Relaxed structures: Ti2Mo2CN3

In Ti2Mo2CN3, one Ti atom in 8 (next to 3 C and 3 N) was replaced by Nb or Sn. All runs used one cell of 32 atoms, in which the atoms and the lattice relaxed.

Ti2Mo2CN3 (P3m1), spin-polarized, relaxed in r2SCAN:
{"group": "P3m1", "cell": {"a": 2.892, "c": 11.031}, "sites": [["C", "1b", "1/3", "2/3", 0.6243], ["Mo", "1a", 0, 0, 0.0038], ["Mo", "1a", 0, 0, 0.7464], ["N", "1b", "1/3", "2/3", 0.8706], ["N", "1c", "2/3", "1/3", 0.13], ["N", "1c", "2/3", "1/3", 0.378], ["Ti", "1a", 0, 0, 0.2523], ["Ti", "1a", 0, 0, 0.4946]]}

Ti2Mo2CN3 (P3m1), spin-polarized, relaxed in PBEsol:
{"group": "P3m1", "cell": {"a": 2.87, "c": 10.978}, "sites": [["C", "1c", "2/3", "1/3", 0.6241], ["Mo", "1b", "1/3", "2/3", 0.0038], ["Mo", "1b", "1/3", "2/3", 0.7468], ["N", "1a", 0, 0, 0.1297], ["N", "1a", 0, 0, 0.3771], ["N", "1c", "2/3", "1/3", 0.8711], ["Ti", "1b", "1/3", "2/3", 0.253], ["Ti", "1b", "1/3", "2/3", 0.4944]]}

Nb substituting for Ti (next to 3 C and 3 N) in Ti2Mo2CN3 (P3m1), 1 in 8, spin-polarized, relaxed in r2SCAN:
{"group": "P3m1", "cell": {"a": 5.792, "c": 11.101}, "sites": [["C", "1c", "2/3", "1/3", 0.3738], ["C", "3d", 0.168, 0.3359, 0.3727], ["Mo", "1a", 0, 0, 0.2511], ["Mo", "1a", 0, 0, 0.9967], ["Mo", "3d", 0.0207, 0.5103, 0.9962], ["Mo", "3d", 0.5004, 0.0009, 0.252], ["N", "1b", "1/3", "2/3", 0.6209], ["N", "1b", "1/3", "2/3", 0.8657], ["N", "1c", "2/3", "1/3", 0.1245], ["N", "3d", 0.1665, 0.3331, 0.1286], ["N", "3d", 0.3348, 0.1674, 0.8735], ["N", "3d", 0.338, 0.169, 0.6271], ["Nb", "1a", 0, 0, 0.5047], ["Ti", "1a", 0, 0, 0.7515], ["Ti", "3d", 0.5001, 0.0001, 0.505], ["Ti", "3d", 0.5016, 0.0033, 0.7486]]}

Nb substituting for Ti (next to 3 C and 3 N) in Ti2Mo2CN3 (P3m1), 1 in 8, spin-polarized, relaxed in PBEsol:
{"group": "P3m1", "cell": {"a": 5.739, "c": 11.067}, "sites": [["C", "1c", "2/3", "1/3", 0.3742], ["C", "3d", 0.168, 0.336, 0.3726], ["Mo", "1a", 0, 0, 0.2506], ["Mo", "1a", 0, 0, 0.9965], ["Mo", "3d", 0.0029, 0.5014, 0.9963], ["Mo", "3d", 0.5, 0.0001, 0.2515], ["N", "1b", "1/3", "2/3", 0.6231], ["N", "1b", "1/3", "2/3", 0.8704], ["N", "1c", "2/3", "1/3", 0.1274], ["N", "3d", 0.1666, 0.3333, 0.1277], ["N", "3d", 0.3338, 0.1669, 0.8717], ["N", "3d", 0.3376, 0.1688, 0.6273], ["Nb", "1a", 0, 0, 0.5045], ["Ti", "1a", 0, 0, 0.7508], ["Ti", "3d", 0.5001, 0.0001, 0.7484], ["Ti", "3d", 0.5001, 0.0002, 0.5053]]}

Sn substituting for Ti (next to 3 C and 3 N) in Ti2Mo2CN3 (P3m1), 1 in 8, spin-polarized, relaxed in r2SCAN:
{"group": "P3m1", "cell": {"a": 5.825, "c": 11.067}, "sites": [["C", "1c", "2/3", "1/3", 0.3762], ["C", "3d", 0.1711, 0.3422, 0.3717], ["Mo", "1a", 0, 0, 0.2488], ["Mo", "1a", 0, 0, 0.9971], ["Mo", "3d", 0.5, 0.0001, 0.2528], ["Mo", "3d", 0.5112, 0.0225, 0.9961], ["N", "1b", "1/3", "2/3", 0.6229], ["N", "1b", "1/3", "2/3", 0.8775], ["N", "1c", "2/3", "1/3", 0.132], ["N", "3d", 0.1677, 0.3354, 0.127], ["N", "3d", 0.3331, 0.1666, 0.8699], ["N", "3d", 0.3434, 0.1717, 0.6255], ["Sn", "1a", 0, 0, 0.5021], ["Ti", "1a", 0, 0, 0.7528], ["Ti", "3d", 0.0052, 0.5026, 0.7484], ["Ti", "3d", 0.5005, 0.001, 0.5055]]}

Sn substituting for Ti (next to 3 C and 3 N) in Ti2Mo2CN3 (P3m1), 1 in 8, spin-polarized, relaxed in PBEsol:
{"group": "P3m1", "cell": {"a": 5.773, "c": 11.038}, "sites": [["C", "1c", "2/3", "1/3", 0.3764], ["C", "3d", 0.1718, 0.3435, 0.3712], ["Mo", "1a", 0, 0, 0.2479], ["Mo", "1a", 0, 0, 0.9966], ["Mo", "3d", 0.5005, 0.0009, 0.252], ["Mo", "3d", 0.5055, 0.0109, 0.9961], ["N", "1b", "1/3", "2/3", 0.6227], ["N", "1b", "1/3", "2/3", 0.8753], ["N", "1c", "2/3", "1/3", 0.1294], ["N", "3d", 0.1677, 0.3353, 0.1272], ["N", "3d", 0.3329, 0.1664, 0.8707], ["N", "3d", 0.3485, 0.1743, 0.6287], ["Sn", "1a", 0, 0, 0.5018], ["Ti", "1a", 0, 0, 0.7513], ["Ti", "3d", 0.003, 0.5015, 0.7479], ["Ti", "3d", 0.5001, 0.0003, 0.5057]]}
